Crystal record: Ge3Cl2Br4 (P-3m1)

Ge3Cl2Br4 was modelled from Sn3Cl2Br4 (P-3m1) by replacing Sn by Ge.

How was it computed?
Structure relaxed by r2SCAN+rVV10 in the program VASP. Also run on that structure: the hybrid HSE06 (PySCF). Relaxed separately: rev-vdW-DF2 (VASP).

Computing times, on virtual CPUs of a shared Intel Xeon server
Method | k-points | One run
r2SCAN+rVV10 (VASP) | 7×7×2 | not given
rev-vdW-DF2 (VASP) | 7×7×2 | not given
r2SCAN+rVV10 (VASP, second run) | 7×7×2 | not given
HSE12s (VASP) | 4×4×1 | not given
HSE06 (PySCF) | 4×4×1 | 31 min on 1 CPU
One run is the wall time to compute the 9-atom cell from scratch, at fixed geometry with those k-points, plus any analysis of its bands, orbitals and charges, which differs between methods.

The HSE06 k-mesh misses a band edge, which was reached by a step of 0.14 eV along the r2SCAN+rVV10 bands. The formation energy's elemental references include the Br2 molecule. Optical values are for the mean permittivity over polarisations, from direct transitions, broadened by 0.1 eV or more, and lack excitons, local fields and phonons. They have a k-mesh of their own (10×10×4), which can leave them a few per cent off. For HSE06 they come from the transitions of r2SCAN+rVV10, all moved by the difference between the direct gaps, which can jump by a few tenths of an eV where that gap changes its k-point or its bands. The onset of absorption is not the band gap. In tests on known crystals, it was typically 23% too low in PBEsol and 8% too low in r2SCAN, but 9% too high with the hybrid HSE06. In tests on transparent crystals, the index at 589 nm was typically 11% too high in PBEsol and 6% too high in r2SCAN, and 3 or 4% off with the hybrid HSE06.

Where are the atoms?
The crystal is trigonal (P-3m1). Its primitive cell in extended XYZ format, in Å:
9
Lattice="3.9526 0 0 -1.9763 3.423 0 0 0 18.5051" pbc="T T T"
Cl 0 2.282 10.674
Cl 1.976 1.141 7.831
Br 0 0 4.776
Br 0 0 13.729
Br 0 2.282 1.632
Br 1.976 1.141 16.873
Ge 0 0 0
Ge 0 2.282 6.414
Ge 1.976 1.141 12.091

What does the calculation predict?
Property | Method and value
Band gap (eV) | r2SCAN+rVV10 gives 2.51, HSE06 gives 3.07, rev-vdW-DF2 gives 2.22
Formation energy (eV/atom) | r2SCAN+rVV10 gives −0.787, rev-vdW-DF2 gives −0.847
Volume per atom (Å³) | r2SCAN+rVV10 gives 27.82, rev-vdW-DF2 gives 28.20
Onset of strong absorption (10 per μm), in eV | r2SCAN+rVV10 gives 3.40, HSE06 gives 3.91, rev-vdW-DF2 gives 3.14
Reflectance at 589 nm (%) | r2SCAN+rVV10 gives 20.4, HSE06 gives 18.2, rev-vdW-DF2 gives 22.9

In r2SCAN+rVV10 the gap is nearly direct; the valence edge is mainly Br p and Ge s; the conduction edge is mainly Ge p.